Relaxed structures: CoNiB2

In CoNiB2, every B atom was replaced by C, Al or Ga. Each began in the structure of CoNiB2, and the atoms and the lattice relaxed within its symmetry.

CoNiB2 (Amm2), relaxed in PBEsol (VASP):
{"group": "Amm2", "cell": {"a": 2.976, "b": 2.871, "c": 7.216}, "sites": [["B", "2a", 0, 0, 0.4278], ["B", "2b", 0.5, 0, 0.5699], ["Co", "2b", 0.5, 0, 0.8573], ["Ni", "2a", 0, 0, 0.1449]]}

CoNiB2 (Amm2), relaxed in TM (VASP):
{"group": "Amm2", "cell": {"a": 2.96, "b": 2.88, "c": 7.241}, "sites": [["B", "2a", 0, 0, 0.4283], ["B", "2b", 0.5, 0, 0.5696], ["Co", "2b", 0.5, 0, 0.8565], ["Ni", "2a", 0, 0, 0.1456]]}

CoNiGa2 (Pm), unstable to distortion according to a learned potential, relaxed in TM (VASP):
{"group": "Pm", "cell": {"a": 2.673, "b": 3.961, "c": 4.774, "beta": 106.04}, "sites": [["Co", "1a", 0.8481, 0, 0.6944], ["Ga", "1a", 0.5891, 0, 0.1783], ["Ga", "1b", 0.4096, 0.5, 0.8185], ["Ni", "1b", 0.1532, 0.5, 0.3088]]}

CoNiC2 (Amm2), held on the lattice of CoNiB2, relaxed in PBEsol (VASP):
{"group": "Amm2", "cell": {"a": 2.976, "b": 2.871, "c": 7.216}, "sites": [["C", "2a", 0, 0, 0.4359], ["C", "2b", 0.5, 0, 0.5519], ["Co", "2b", 0.5, 0, 0.8515], ["Ni", "2a", 0, 0, 0.1606]]}
